Sc2IrRuCo4C2 (I4/mmm)

Sc2IrRuCo4C2 was derived from ScRuCo2C (P4/mmm) by replacing 50% of the Ru by Fe in an ordered pattern, then replacing Fe by Ir.

How was it computed?
VASP relaxed the cell in r2SCAN, with PBE PAW potentials (C, Sc_sv, Co, Ru_pv, Ir), a 520 eV cutoff, Gaussian smearing of 0.1 eV. A copy was also relaxed with PBEsol (VASP) and the machine-learned potential PET-OMat-S.

Computing times, on virtual CPUs of a shared Intel Xeon server
Method | k-points | One run
r2SCAN (VASP) | 7×7×7 | not given
r2SCAN (GPAW) | 7×7×7 | 9.6 min on 8 CPUs
PBEsol (VASP) | 7×7×7 | not given
PET-OMat-S | n/a | under 1 s on 1 CPU
PBEsol+DMFT (w2dynamics) | 8×8×8 | not given
One run is the wall time to compute the 10-atom cell from scratch, at fixed geometry with those k-points, plus any analysis of its bands, orbitals and charges, which differs between methods. DMFT's k-points and times are for primitive cells, which can have fewer atoms, and one run covers its bands and all the iterations of its loop.

r2SCAN tends to overstate a metal's moments. The formation energy's elemental references include diamond-cubic C. The spins were started parallel, and another order may lie lower.

What does the calculation predict?
Formation energy (eV/atom): r2SCAN gives −0.289, PBEsol gives −0.352, PET-OMat-S gives −0.326
Spin moment per atom (μB): r2SCAN gives 0.44, PBEsol gives 0.09
Volume per atom (Å³): r2SCAN gives 12.15, PBEsol gives 11.62, PET-OMat-S gives 12.04
Bulk modulus (GPa): PET-OMat-S gives 209

It has no band gap in r2SCAN, and the states at the Fermi level are mainly Co d. Dynamical mean-field theory (PBEsol+DMFT in w2dynamics; U = 7.3 eV and J = 0.88 eV on Co d; U = 4.7 eV and J = 0.62 eV on Ru d) describes the paramagnet at 600 K. Such results depend on U and J. The paramagnet is a Fermi liquid. It has a mass enhancement of 1.7 and no large unscreened d moment.

What is known of its stability?
At 0 K, PET-OMat-S finds no imaginary vibration in a supercell of 80 atoms.

Where are the atoms?
The crystal is tetragonal (I4/mmm). Its primitive cell in extended XYZ format, in Å:
10
Lattice="-3.8783 3.8783 0 -3.8783 -3.8783 0 3.8783 0 4.0385" pbc="T T T"
C -1.939 -1.939 2.035
C -1.939 1.939 2.003
Sc 0 0 0
Sc -3.878 0 0
Co 0 1.939 2.019
Co 0 -1.939 2.019
Co 1.939 0 2.019
Co -1.939 0 2.019
Ir -1.939 -1.939 0
Ru -1.939 1.939 0